Relaxed structures: YLiSi

Films of YLiSi with (10-10) faces were cut to different thicknesses. Each has the bulk's composition, and bare surfaces. Indices refer to the conventional cell of the ordered crystal (P-62m). The in-plane lattice was held at the bulk's, and all atoms relaxed.

The (10-10) surface of YLiSi (P-62m), 6.0 Å film, relaxed in PBEsol (GPAW):
9
Lattice="4.206 0 0 0 6.9385 0 0 0 18.1463" pbc="T T F"
Y 2.103 1.825 6.649
Si 0 0.122 7.113
Li 0 4.387 7.657
Li 0 1.873 9.073
Si 2.103 3.378 9.073
Y 2.103 6.366 9.073
Li 0 4.387 10.49
Si 0 0.122 11.033
Y 2.103 1.825 11.498

The (10-10) surface of YLiSi (P-62m), 12.0 Å film, relaxed in PBEsol (GPAW):
18
Lattice="4.206 0 0 0 6.9385 0 0 0 24.1552" pbc="T T F"
Y 2.103 1.91 6.672
Si 0 0.182 7.099
Li 0 4.425 7.698
Y 2.103 6.395 9.015
Li 0 1.852 9.135
Si 2.103 3.43 9.101
Li 0 4.229 10.489
Si 0 6.881 11.066
Y 2.103 1.919 11.663
Y 2.103 5.388 12.492
Si 0 3.412 13.089
Li 0 0.76 13.666
Li 0 5.321 15.021
Y 2.103 2.926 15.14
Si 2.103 6.899 15.054
Li 0 0.956 16.457
Si 0 3.652 17.056
Y 2.103 5.38 17.483

The (10-10) surface of YLiSi (P-62m), 18.0 Å film, relaxed in PBEsol (GPAW):
27
Lattice="4.206 0 0 0 6.9385 0 0 0 30.1641" pbc="T T F"
Y 2.103 1.924 6.668
Si 0 0.197 7.098
Li 0 4.439 7.692
Y 2.103 6.409 9.015
Li 0 1.869 9.131
Si 2.103 3.446 9.095
Li 0 4.25 10.487
Si 0 6.901 11.068
Y 2.103 1.937 11.656
Y 2.103 5.422 12.507
Si 0 3.434 13.079
Li 0 0.769 13.687
Y 2.103 2.942 15.082
Li 0 5.294 15.082
Si 2.103 6.906 15.082
Li 0 0.769 16.477
Si 0 3.434 17.086
Y 2.103 5.422 17.657
Y 2.103 1.937 18.508
Si 0 6.901 19.096
Li 0 4.25 19.677
Li 0 1.869 21.033
Si 2.103 3.446 21.069
Y 2.103 6.409 21.149
Li 0 4.439 22.472
Si 0 0.197 23.066
Y 2.103 1.924 23.497
